Relaxed structures: Ta3B2S

In Ta3B2S, every B atom was replaced by C or N. Each began in the structure of Ta3B2S, and the atoms and the lattice relaxed within its symmetry.

Ta3B2S (P63/mmc), relaxed in LDA (GPAW):
{"group": "P6_3/mmc", "cell": {"a": 3.273, "c": 16.559}, "sites": [["B", "4f", "1/3", "2/3", 0.5775], ["S", "2b", 0, 0, 0.25], ["Ta", "2a", 0, 0, 0], ["Ta", "4f", "1/3", "2/3", 0.1468]]}

Ta3B2S (P63/mmc), relaxed in r2SCAN (our DFT code):
{"group": "P6_3/mmc", "cell": {"a": 3.323, "c": 16.745}, "sites": [["B", "4f", "1/3", "2/3", 0.5777], ["S", "2b", 0, 0, 0.25], ["Ta", "2a", 0, 0, 0], ["Ta", "4f", "1/3", "2/3", 0.145]]}

Ta3B2S (P63/mmc), relaxed in MS1 (VASP):
{"group": "P6_3/mmc", "cell": {"a": 3.315, "c": 16.683}, "sites": [["B", "4f", "1/3", "2/3", 0.5774], ["S", "2b", 0, 0, 0.25], ["Ta", "2a", 0, 0, 0], ["Ta", "4f", "1/3", "2/3", 0.1447]]}

Ta3C2S (P63/mmc), relaxed in LDA (GPAW):
{"group": "P6_3/mmc", "cell": {"a": 3.132, "c": 17.035}, "sites": [["C", "4f", "1/3", "2/3", 0.5746], ["S", "2b", 0, 0, 0.25], ["Ta", "2a", 0, 0, 0], ["Ta", "4f", "1/3", "2/3", 0.1461]]}

Ta3C2S (P63/mmc), relaxed in r2SCAN (our DFT code):
{"group": "P6_3/mmc", "cell": {"a": 3.173, "c": 17.238}, "sites": [["C", "4f", "1/3", "2/3", 0.5745], ["S", "2b", 0, 0, 0.25], ["Ta", "2a", 0, 0, 0], ["Ta", "4f", "1/3", "2/3", 0.1457]]}

Ta3C2S (P63/mmc), relaxed in MS1 (VASP):
{"group": "P6_3/mmc", "cell": {"a": 3.156, "c": 17.296}, "sites": [["C", "4f", "1/3", "2/3", 0.5742], ["S", "2b", 0, 0, 0.25], ["Ta", "2a", 0, 0, 0], ["Ta", "4f", "1/3", "2/3", 0.1452]]}

Ta3N2S (P63/mmc), unstable to distortion according to a learned potential, relaxed in r2SCAN (our DFT code):
{"group": "P6_3/mmc", "cell": {"a": 3.138, "c": 17.161}, "sites": [["N", "4f", "1/3", "2/3", 0.5703], ["S", "2b", 0, 0, 0.25], ["Ta", "2a", 0, 0, 0], ["Ta", "4f", "1/3", "2/3", 0.1456]]}

Ta3N2S (P63/mmc), unstable to distortion according to a learned potential, relaxed in MS1 (VASP):
{"group": "P6_3/mmc", "cell": {"a": 3.111, "c": 17.332}, "sites": [["N", "4f", "1/3", "2/3", 0.5711], ["S", "2b", 0, 0, 0.25], ["Ta", "2a", 0, 0, 0], ["Ta", "4f", "1/3", "2/3", 0.1459]]}

Ta3C2S (P63/mmc), held on the lattice of Ta3B2S, relaxed in PBEsol (our DFT code):
{"group": "P6_3/mmc", "cell": {"a": 3.296, "c": 16.668}, "sites": [["C", "4f", "1/3", "2/3", 0.5757], ["S", "2b", 0, 0, 0.25], ["Ta", "2a", 0, 0, 0], ["Ta", "4f", "1/3", "2/3", 0.1454]]}

Ta3C2S (P63/mmc), held on the lattice of Ta3B2S, relaxed in r2SCAN (our DFT code):
{"group": "P6_3/mmc", "cell": {"a": 3.323, "c": 16.745}, "sites": [["C", "4f", "1/3", "2/3", 0.5767], ["S", "2b", 0, 0, 0.25], ["Ta", "2a", 0, 0, 0], ["Ta", "4f", "1/3", "2/3", 0.1426]]}

Ta3C2S (P63/mmc), held on the lattice of Ta3B2S, relaxed in MS1 (VASP):
{"group": "P6_3/mmc", "cell": {"a": 3.315, "c": 16.681}, "sites": [["C", "4f", "1/3", "2/3", 0.5768], ["S", "2b", 0, 0, 0.25], ["Ta", "2a", 0, 0, 0], ["Ta", "4f", "1/3", "2/3", 0.1408]]}
